Relaxed structures: SnInAsSe

In SnInAsSe, every As atom was replaced by P or Bi. Each began in the structure of SnInAsSe, and the atoms and the lattice relaxed within its symmetry.

SnInAsSe (P3m1), relaxed in rev-vdW-DF2 (Quantum ESPRESSO):
{"group": "P3m1", "cell": {"a": 4.118, "c": 7.987}, "sites": [["As", "1b", "1/3", "2/3", 0.4962], ["In", "1a", 0, 0, 0.9895], ["Se", "1c", "2/3", "1/3", 0.8345], ["Sn", "1a", 0, 0, 0.3446]]}

SnInAsSe (P3m1), relaxed in optB86b-vdW (VASP):
{"group": "P3m1", "cell": {"a": 4.112, "c": 7.938}, "sites": [["As", "1b", "1/3", "2/3", 0.4992], ["In", "1a", 0, 0, 0.9891], ["Se", "1c", "2/3", "1/3", 0.8313], ["Sn", "1a", 0, 0, 0.3453]]}

SnInAsSe (P3m1), relaxed in r2SCAN+rVV10 (VASP):
{"group": "P3m1", "cell": {"a": 4.063, "c": 8.169}, "sites": [["As", "1b", "1/3", "2/3", 0.4875], ["In", "1a", 0, 0, 0.995], ["Se", "1c", "2/3", "1/3", 0.8433], ["Sn", "1a", 0, 0, 0.3391]]}

SnInPSe (P3m1), relaxed in rev-vdW-DF2 (Quantum ESPRESSO) (doubtful: two programs disagree under rev-vdW-DF2):
{"group": "P3m1", "cell": {"a": 4.03, "c": 7.957}, "sites": [["In", "1a", 0, 0, 0.9923], ["P", "1b", "1/3", "2/3", 0.4921], ["Se", "1c", "2/3", "1/3", 0.831], ["Sn", "1a", 0, 0, 0.3493]]}

SnInPSe (P3m1), relaxed in optB86b-vdW (VASP):
{"group": "P3m1", "cell": {"a": 4.014, "c": 7.949}, "sites": [["In", "1a", 0, 0, 0.9932], ["P", "1b", "1/3", "2/3", 0.4924], ["Se", "1c", "2/3", "1/3", 0.8296], ["Sn", "1a", 0, 0, 0.3496]]}

SnInPSe (P3m1), relaxed in r2SCAN+rVV10 (VASP):
{"group": "P3m1", "cell": {"a": 3.978, "c": 8.163}, "sites": [["In", "1a", 0, 0, 0.9986], ["P", "1b", "1/3", "2/3", 0.4813], ["Se", "1c", "2/3", "1/3", 0.8413], ["Sn", "1a", 0, 0, 0.3436]]}

SnInBiSe (P3m1), relaxed in rev-vdW-DF2 (Quantum ESPRESSO) (doubtful: two programs disagree under rev-vdW-DF2):
{"group": "P3m1", "cell": {"a": 4.404, "c": 7.998}, "sites": [["Bi", "1b", "1/3", "2/3", 0.5094], ["In", "1a", 0, 0, 0.9792], ["Se", "1c", "2/3", "1/3", 0.8432], ["Sn", "1a", 0, 0, 0.333]]}

SnInBiSe (P3m1), relaxed in optB86b-vdW (VASP):
{"group": "P3m1", "cell": {"a": 4.387, "c": 7.96}, "sites": [["Bi", "1b", "1/3", "2/3", 0.5112], ["In", "1a", 0, 0, 0.9794], ["Se", "1c", "2/3", "1/3", 0.8406], ["Sn", "1a", 0, 0, 0.3335]]}

SnInBiSe (P3m1), relaxed in r2SCAN+rVV10 (VASP):
{"group": "P3m1", "cell": {"a": 4.333, "c": 8.156}, "sites": [["Bi", "1b", "1/3", "2/3", 0.5022], ["In", "1a", 0, 0, 0.9848], ["Se", "1c", "2/3", "1/3", 0.8504], ["Sn", "1a", 0, 0, 0.3273]]}

SnInPSe (P3m1), held on the lattice of SnInAsSe, relaxed in r2SCAN+D3(BJ) (VASP):
{"group": "P3m1", "cell": {"a": 4.058, "c": 8.194}, "sites": [["In", "1a", 0, 0, 0.9983], ["P", "1b", "1/3", "2/3", 0.4758], ["Se", "1c", "2/3", "1/3", 0.8474], ["Sn", "1a", 0, 0, 0.3433]]}

SnInPSe (P3m1), held on the lattice of SnInAsSe, relaxed in rev-vdW-DF2 (Quantum ESPRESSO):
{"group": "P3m1", "cell": {"a": 4.118, "c": 7.986}, "sites": [["In", "1a", 0, 0, 0.9914], ["P", "1b", "1/3", "2/3", 0.4878], ["Se", "1c", "2/3", "1/3", 0.8363], ["Sn", "1a", 0, 0, 0.3493]]}

SnInPSe (P3m1), held on the lattice of SnInAsSe, relaxed in optB86b-vdW (VASP):
{"group": "P3m1", "cell": {"a": 4.113, "c": 7.936}, "sites": [["In", "1a", 0, 0, 0.9914], ["P", "1b", "1/3", "2/3", 0.4891], ["Se", "1c", "2/3", "1/3", 0.8338], ["Sn", "1a", 0, 0, 0.3505]]}

SnInPSe (P3m1), held on the lattice of SnInAsSe, relaxed in r2SCAN+rVV10 (VASP):
{"group": "P3m1", "cell": {"a": 4.062, "c": 8.17}, "sites": [["In", "1a", 0, 0, 0.9977], ["P", "1b", "1/3", "2/3", 0.4774], ["Se", "1c", "2/3", "1/3", 0.846], ["Sn", "1a", 0, 0, 0.3437]]}
